Relaxed structures: In2Ge2O7

Hydrostatic pressure was applied to In2Ge2O7. The atoms and the lattice relaxed at each pressure.

In2Ge2O7 (C2/m), at 3 GPa, relaxed in PBE (GPAW):
{"group": "C2/m", "cell": {"a": 6.701, "b": 8.89, "c": 4.99, "beta": 102.04}, "sites": [["Ge", "4i", 0.2383, 0, 0.4064], ["In", "4g", 0, 0.306, 0], ["O", "2c", 0, 0, 0.5], ["O", "4i", 0.0854, 0.5, 0.2715], ["O", "8j", 0.2416, 0.1685, 0.2132]]}

In2Ge2O7 (C2/m), at 6 GPa, relaxed in PBE (GPAW):
{"group": "C2/m", "cell": {"a": 6.67, "b": 8.788, "c": 4.958, "beta": 101.63}, "sites": [["Ge", "4i", 0.2402, 0, 0.4088], ["In", "4g", 0, 0.3041, 0], ["O", "2c", 0, 0, 0.5], ["O", "4i", 0.0845, 0.5, 0.2695], ["O", "8j", 0.2434, 0.1706, 0.2169]]}

In2Ge2O7 (C2/m), at 12 GPa, relaxed in PBE (GPAW):
{"group": "C2/m", "cell": {"a": 6.628, "b": 8.539, "c": 4.905, "beta": 100.49}, "sites": [["Ge", "4i", 0.2446, 0, 0.4158], ["In", "4g", 0, 0.2988, 0], ["O", "2c", 0, 0, 0.5], ["O", "4i", 0.0835, 0.5, 0.2649], ["O", "8j", 0.2476, 0.1756, 0.2256]]}
